Relaxed structures: Y4STe5

In Y4STe5, every S atom was replaced by O or Se. Each began in the structure of Y4STe5, and the atoms and the lattice relaxed within its symmetry.

Y4STe5 (C2/m), relaxed in HISS:
{"group": "C2/m", "cell": {"a": 18.681, "b": 4.262, "c": 8.552, "beta": 104.04}, "sites": [["S", "2c", 0, 0, 0.5], ["Te", "2a", 0, 0, 0], ["Te", "4i", 0.1636, 0.5, 0.3362], ["Te", "4i", 0.1638, 0.5, 0.8381], ["Y", "4i", 0.0021, 0.5, 0.7464], ["Y", "4i", 0.1676, 0, 0.5967]]}

Y4OTe5 (C2/m), unstable to distortion according to a learned potential, relaxed in r2SCAN (doubtful: it relaxed to a cell whose proportions differ from the given one's by over 8%):
{"group": "C2/m", "cell": {"a": 16.363, "b": 4.479, "c": 11.144, "beta": 109.04}, "sites": [["O", "2c", 0, 0, 0.5], ["Te", "2a", 0, 0, 0], ["Te", "4i", 0.1546, 0.5, 0.3789], ["Te", "4i", 0.1713, 0.5, 0.7723], ["Y", "4i", 0.0098, 0.5, 0.8184], ["Y", "4i", 0.1304, 0, 0.5643]]}

Y4OTe5 (C2/m), unstable to distortion according to a learned potential, relaxed in HISS (doubtful: it relaxed to a cell whose proportions differ from the given one's by over 8%):
{"group": "C2/m", "cell": {"a": 16.314, "b": 4.482, "c": 11.164, "beta": 107.92}, "sites": [["O", "2c", 0, 0, 0.5], ["Te", "2a", 0, 0, 0], ["Te", "4i", 0.1567, 0.5, 0.3796], ["Te", "4i", 0.1663, 0.5, 0.7675], ["Y", "4i", 0.0052, 0.5, 0.8158], ["Y", "4i", 0.1292, 0, 0.5627]]}

Y4SeTe5 (C2/m), relaxed in HISS:
{"group": "C2/m", "cell": {"a": 18.824, "b": 4.3, "c": 8.659, "beta": 104.41}, "sites": [["Se", "2c", 0, 0, 0.5], ["Te", "2a", 0, 0, 0], ["Te", "4i", 0.1627, 0.5, 0.3429], ["Te", "4i", 0.164, 0.5, 0.8383], ["Y", "4i", 0.003, 0.5, 0.7522], ["Y", "4i", 0.1709, 0, 0.6024]]}

Y4SeTe5 (C2/m), held on the lattice of Y4STe5, relaxed in PBEsol:
{"group": "C2/m", "cell": {"a": 18.314, "b": 4.162, "c": 8.384, "beta": 103.37}, "sites": [["Se", "2c", 0, 0, 0.5], ["Te", "2a", 0, 0, 0], ["Te", "4i", 0.1639, 0.5, 0.3237], ["Te", "4i", 0.1682, 0.5, 0.8441], ["Y", "4i", 0.0038, 0.5, 0.7491], ["Y", "4i", 0.1681, 0, 0.5915]]}

Y4SeTe5 (C2/m), held on the lattice of Y4STe5, relaxed in r2SCAN:
{"group": "C2/m", "cell": {"a": 18.681, "b": 4.267, "c": 8.574, "beta": 103.7}, "sites": [["Se", "2c", 0, 0, 0.5], ["Te", "2a", 0, 0, 0], ["Te", "4i", 0.1633, 0.5, 0.3348], ["Te", "4i", 0.1653, 0.5, 0.8396], ["Y", "4i", 0.0032, 0.5, 0.751], ["Y", "4i", 0.1699, 0, 0.5977]]}

Y4SeTe5 (C2/m), held on the lattice of Y4STe5, relaxed in HISS:
{"group": "C2/m", "cell": {"a": 18.681, "b": 4.261, "c": 8.551, "beta": 104.03}, "sites": [["Se", "2c", 0, 0, 0.5], ["Te", "2a", 0, 0, 0], ["Te", "4i", 0.1627, 0.5, 0.3386], ["Te", "4i", 0.165, 0.5, 0.842], ["Y", "4i", 0.0033, 0.5, 0.7517], ["Y", "4i", 0.171, 0, 0.6018]]}
